Relaxed structures: Pb3Hg2S4Se

In Pb3Hg2S4Se, every Hg atom was replaced by Mg or Zn. Each began in the structure of Pb3Hg2S4Se, and the atoms and the lattice relaxed within its symmetry.

Pb3Mg2S4Se (R3m), relaxed in PBEsol (VASP):
{"group": "R3m", "cell": {"a": 3.984, "c": 49.946}, "sites": [["Mg", "3a", 0, 0, 0.6066], ["Mg", "3a", 0, 0, 0.9971], ["Pb", "3a", 0, 0, 0.2041], ["Pb", "3a", 0, 0, 0.3943], ["Pb", "3a", 0, 0, 0.7993], ["S", "3a", 0, 0, 0.0963], ["S", "3a", 0, 0, 0.3011], ["S", "3a", 0, 0, 0.5013], ["S", "3a", 0, 0, 0.6903], ["Se", "3a", 0, 0, 0.9096]]}
